Crystal record: La2ScRhZn2 (I4/mmm)

La2ScRhZn2 was derived from Y3RhZn2 (P4/mmm) by replacing Y by Sc, then replacing 66.7% of the Sc by La in an ordered pattern.

The DFT code relaxed the cell in r2SCAN, with the DFT code's soft PAW datasets, plane waves to 500 eV, Gaussian smearing of 0.1 eV. A copy was also relaxed with the hybrid HSE06, PBEsol and the hybrid HISS+SOC.

Computing times, on virtual CPUs of a shared AMD EPYC server
Method | k-points | One run
r2SCAN | 6×6×6 | 94 s on 1 CPU
PBEsol | 6×6×6 | 63 s on 1 CPU
r2SCAN+D3(BJ) | 6×6×6 | 47 s on 1 CPU
HISS+SOC | 6×6×6 | 5.3 min on 16 CPUs
HSE06 | 6×6×6 | 1.9 min on 12 CPUs
One run is the wall time to compute the 12-atom cell from scratch, at fixed geometry with those k-points, plus any analysis of its bands, orbitals and charges, which differs between methods.

A machine-learned potential finds that this structure, once disturbed, distorts and gains at least 29 meV per atom. HSE06 tends to make a metal's bands too wide and its moments too large, so a GGA is often nearer to measurement. HISS+SOC tends to make a metal's bands too wide and its moments too large, so a GGA is often nearer to measurement. HISS is a doubly range-separated hybrid on PBE, with exact exchange only at middle range. The density of states is a broadened average over interpolated bands, and can be 20% or more from the value at the Fermi level itself.

Tetragonal, I4/mmm (No. 139), with a = 5.050 Å, c = 21.380 Å
Zn 8g (0, 1/2, 0.0954)
La 2a (0, 0, 0), 2b (0, 0, 1/2), 4e (0, 0, 0.3234)
Sc 4e (0, 0, 0.1732)
Rh 4d (0, 1/2, 1/4)

Formation energy (eV/atom): r2SCAN gives −0.431, HSE06 gives −0.471, PBEsol gives −0.378
Volume per atom (Å³): r2SCAN gives 22.72, HSE06 gives 23.04, PBEsol gives 21.84, HISS+SOC gives 23.11
Density of states within 0.4 eV of E_F (states/eV per atom): r2SCAN gives 0.81, HSE06 gives 0.70, PBEsol gives 0.87, HISS+SOC gives 0.67

It has no band gap in r2SCAN. It has none in HISS+SOC or HSE06 either.

At 0 K, r2SCAN finds it unstable, with imaginary vibration at the zone centre (down to 50i cm⁻¹).